Relaxed structures: CaPbZr2O6

In CaPbZr2O6, every Ca atom was replaced by Sr, Sn or Ba. Each began in the structure of CaPbZr2O6, and the atoms and the lattice relaxed within its symmetry.

CaPbZr2O6 (Pmm2), unstable to distortion according to a learned potential, relaxed in r2SCAN (our DFT code):
{"group": "Pmm2", "cell": {"a": 4.068, "b": 8.186, "c": 4.322}, "sites": [["Ca", "1b", 0, 0.5, 0.8416], ["O", "1c", 0.5, 0, 0.5273], ["O", "1d", 0.5, 0.5, 0.5167], ["O", "2g", 0, 0.2513, 0.5263], ["O", "2h", 0.5, 0.2713, 0.9803], ["Pb", "1a", 0, 0, 0.8553], ["Zr", "2h", 0.5, 0.2545, 0.4328]]}

CaPbZr2O6 (Pmm2), unstable to distortion according to a learned potential, relaxed in LDA (our DFT code):
{"group": "Pmm2", "cell": {"a": 4.016, "b": 8.074, "c": 4.255}, "sites": [["Ca", "1b", 0, 0.5, 0.8362], ["O", "1c", 0.5, 0, 0.5294], ["O", "1d", 0.5, 0.5, 0.5191], ["O", "2g", 0, 0.2522, 0.5286], ["O", "2h", 0.5, 0.2695, 0.9746], ["Pb", "1a", 0, 0, 0.8627], ["Zr", "2h", 0.5, 0.2537, 0.4328]]}

CaPbZr2O6 (Pmm2), unstable to distortion according to a learned potential, relaxed in r2SCAN+rVV10 (our DFT code):
{"group": "Pmm2", "cell": {"a": 4.059, "b": 8.169, "c": 4.293}, "sites": [["Ca", "1b", 0, 0.5, 0.8453], ["O", "1c", 0.5, 0, 0.5279], ["O", "1d", 0.5, 0.5, 0.5144], ["O", "2g", 0, 0.2509, 0.5258], ["O", "2h", 0.5, 0.2714, 0.9771], ["Pb", "1a", 0, 0, 0.8591], ["Zr", "2h", 0.5, 0.2543, 0.4335]]}

SrPbZr2O6 (Pmm2), unstable to distortion according to a learned potential, relaxed in r2SCAN (our DFT code):
{"group": "Pmm2", "cell": {"a": 4.129, "b": 8.298, "c": 4.232}, "sites": [["O", "1c", 0.5, 0, 0.5235], ["O", "1d", 0.5, 0.5, 0.4862], ["O", "2g", 0, 0.2466, 0.5082], ["O", "2h", 0.5, 0.2705, 0.9731], ["Pb", "1a", 0, 0, 0.8511], ["Sr", "1b", 0, 0.5, 0.9107], ["Zr", "2h", 0.5, 0.2532, 0.4427]]}

SrPbZr2O6 (Pmm2), unstable to distortion according to a learned potential, relaxed in LDA (our DFT code):
{"group": "Pmm2", "cell": {"a": 4.069, "b": 8.181, "c": 4.184}, "sites": [["O", "1c", 0.5, 0, 0.5271], ["O", "1d", 0.5, 0.5, 0.4885], ["O", "2g", 0, 0.2463, 0.5126], ["O", "2h", 0.5, 0.2716, 0.9696], ["Pb", "1a", 0, 0, 0.8567], ["Sr", "1b", 0, 0.5, 0.9018], ["Zr", "2h", 0.5, 0.2527, 0.4407]]}

SrPbZr2O6 (Pmm2), unstable to distortion according to a learned potential, relaxed in r2SCAN+rVV10 (our DFT code):
{"group": "Pmm2", "cell": {"a": 4.119, "b": 8.275, "c": 4.212}, "sites": [["O", "1c", 0.5, 0, 0.5239], ["O", "1d", 0.5, 0.5, 0.484], ["O", "2g", 0, 0.2464, 0.5074], ["O", "2h", 0.5, 0.2703, 0.971], ["Pb", "1a", 0, 0, 0.855], ["Sr", "1b", 0, 0.5, 0.9138], ["Zr", "2h", 0.5, 0.2529, 0.4431]]}

SnPbZr2O6 (Pmm2), unstable to distortion according to a learned potential, relaxed in r2SCAN (our DFT code):
{"group": "Pmm2", "cell": {"a": 4.092, "b": 8.253, "c": 4.303}, "sites": [["O", "1c", 0.5, 0, 0.5011], ["O", "1d", 0.5, 0.5, 0.5463], ["O", "2g", 0, 0.2677, 0.524], ["O", "2h", 0.5, 0.2279, 0.9778], ["Pb", "1a", 0, 0, 0.8882], ["Sn", "1b", 0, 0.5, 0.8189], ["Zr", "2h", 0.5, 0.2486, 0.4308]]}

SnPbZr2O6 (Pmm2), unstable to distortion according to a learned potential, relaxed in PBEsol (VASP):
{"group": "Pmm2", "cell": {"a": 4.083, "b": 8.222, "c": 4.264}, "sites": [["O", "1c", 0.5, 0, 0.4995], ["O", "1d", 0.5, 0.5, 0.5444], ["O", "2g", 0, 0.266, 0.5224], ["O", "2h", 0.5, 0.2304, 0.9734], ["Pb", "1a", 0, 0, 0.8885], ["Sn", "1b", 0, 0.5, 0.8289], ["Zr", "2h", 0.5, 0.2489, 0.4333]]}

SnPbZr2O6 (Pmm2), unstable to distortion according to a learned potential, relaxed in LDA (our DFT code):
{"group": "Pmm2", "cell": {"a": 4.043, "b": 8.151, "c": 4.223}, "sites": [["O", "1c", 0.5, 0, 0.4983], ["O", "1d", 0.5, 0.5, 0.5481], ["O", "2g", 0, 0.2673, 0.5242], ["O", "2h", 0.5, 0.2291, 0.9708], ["Pb", "1a", 0, 0, 0.8885], ["Sn", "1b", 0, 0.5, 0.8297], ["Zr", "2h", 0.5, 0.2491, 0.4325]]}

SnPbZr2O6 (Pmm2), unstable to distortion according to a learned potential, relaxed in r2SCAN+rVV10 (our DFT code):
{"group": "Pmm2", "cell": {"a": 4.081, "b": 8.233, "c": 4.274}, "sites": [["O", "1c", 0.5, 0, 0.4983], ["O", "1d", 0.5, 0.5, 0.5483], ["O", "2g", 0, 0.2683, 0.5239], ["O", "2h", 0.5, 0.2276, 0.9744], ["Pb", "1a", 0, 0, 0.8912], ["Sn", "1b", 0, 0.5, 0.8226], ["Zr", "2h", 0.5, 0.2488, 0.4313]]}

BaPbZr2O6 (Pmm2), relaxed in r2SCAN+rVV10 (our DFT code):
{"group": "Pmm2", "cell": {"a": 4.175, "b": 8.342, "c": 4.205}, "sites": [["Ba", "1b", 0, 0.5, 0.9503], ["O", "1c", 0.5, 0, 0.5193], ["O", "1d", 0.5, 0.5, 0.4708], ["O", "2g", 0, 0.2428, 0.4936], ["O", "2h", 0.5, 0.2603, 0.9697], ["Pb", "1a", 0, 0, 0.8556], ["Zr", "2h", 0.5, 0.2496, 0.4485]]}

SrPbZr2O6 (Pmm2), held on the lattice of CaPbZr2O6, relaxed in r2SCAN (our DFT code):
{"group": "Pmm2", "cell": {"a": 4.068, "b": 8.185, "c": 4.324}, "sites": [["O", "1c", 0.5, 0, 0.5286], ["O", "1d", 0.5, 0.5, 0.4925], ["O", "2g", 0, 0.2459, 0.5147], ["O", "2h", 0.5, 0.2699, 0.9761], ["Pb", "1a", 0, 0, 0.8533], ["Sr", "1b", 0, 0.5, 0.8983], ["Zr", "2h", 0.5, 0.2526, 0.4326]]}

SrPbZr2O6 (Pmm2), held on the lattice of CaPbZr2O6, relaxed in PBEsol (VASP):
{"group": "Pmm2", "cell": {"a": 4.06, "b": 8.157, "c": 4.289}, "sites": [["O", "1c", 0.5, 0, 0.5283], ["O", "1d", 0.5, 0.5, 0.4927], ["O", "2g", 0, 0.2466, 0.5146], ["O", "2h", 0.5, 0.269, 0.9728], ["Pb", "1a", 0, 0, 0.8589], ["Sr", "1b", 0, 0.5, 0.8969], ["Zr", "2h", 0.5, 0.2521, 0.434]]}

SrPbZr2O6 (Pmm2), held on the lattice of CaPbZr2O6, relaxed in LDA (our DFT code):
{"group": "Pmm2", "cell": {"a": 4.016, "b": 8.074, "c": 4.255}, "sites": [["O", "1c", 0.5, 0, 0.5321], ["O", "1d", 0.5, 0.5, 0.4937], ["O", "2g", 0, 0.246, 0.5177], ["O", "2h", 0.5, 0.2703, 0.9706], ["Pb", "1a", 0, 0, 0.86], ["Sr", "1b", 0, 0.5, 0.8931], ["Zr", "2h", 0.5, 0.2521, 0.4322]]}

SrPbZr2O6 (Pmm2), held on the lattice of CaPbZr2O6, relaxed in r2SCAN+rVV10 (our DFT code):
{"group": "Pmm2", "cell": {"a": 4.059, "b": 8.169, "c": 4.293}, "sites": [["O", "1c", 0.5, 0, 0.529], ["O", "1d", 0.5, 0.5, 0.4896], ["O", "2g", 0, 0.2458, 0.5139], ["O", "2h", 0.5, 0.2695, 0.9729], ["Pb", "1a", 0, 0, 0.8576], ["Sr", "1b", 0, 0.5, 0.9021], ["Zr", "2h", 0.5, 0.2523, 0.4338]]}
